Relaxed structures: ErTlSe2

Films of ErTlSe2 with (11-20) faces were cut to different thicknesses. Each has the bulk's composition, and bare surfaces. The in-plane lattice was held at the bulk's, and all atoms relaxed.

ErTlSe2 (R-3m), spin-polarized, relaxed in PBEsol:
{"group": "R-3m", "cell": {"a": 4.129, "c": 22.228}, "sites": [["Er", "3b", 0, 0, 0.5], ["Se", "6c", 0, 0, 0.2361], ["Tl", "3a", 0, 0, 0]]}

ErTlSe2 (R-3m), spin-polarized, relaxed in r2SCAN:
{"group": "R-3m", "cell": {"a": 4.149, "c": 23.071}, "sites": [["Er", "3b", 0, 0, 0.5], ["Se", "6c", 0, 0, 0.2339], ["Tl", "3a", 0, 0, 0]]}

The (11-20) surface of ErTlSe2 (R-3m), 4.1 Å film, spin-polarized, relaxed in PBEsol:
8
Lattice="7.7835 -0.0002 0 -2.19 6.8077 0 0 0 15.0643" pbc="T T F"
Se 1.666 1.469 6.456
Tl -1.095 3.404 6.538
Se 3.928 5.338 6.456
Er 3.892 0 7.113
Er 2.797 3.404 7.951
Tl 0 0 8.527
Se 5.023 1.935 8.608
Se 0.571 4.873 8.608

The (11-20) surface of ErTlSe2 (R-3m), 4.1 Å film, spin-polarized, relaxed in r2SCAN:
8
Lattice="8.0547 0.0746 0 -2.2008 6.8415 0 0 0 15.0643" pbc="T T F"
Se 1.829 1.427 6.413
Se 4.025 5.489 6.413
Tl -1.1 3.421 6.527
Er 4.027 0.037 7.258
Er 2.927 3.458 7.806
Tl 0 0 8.538
Se 5.125 2.068 8.652
Se 0.729 4.848 8.652
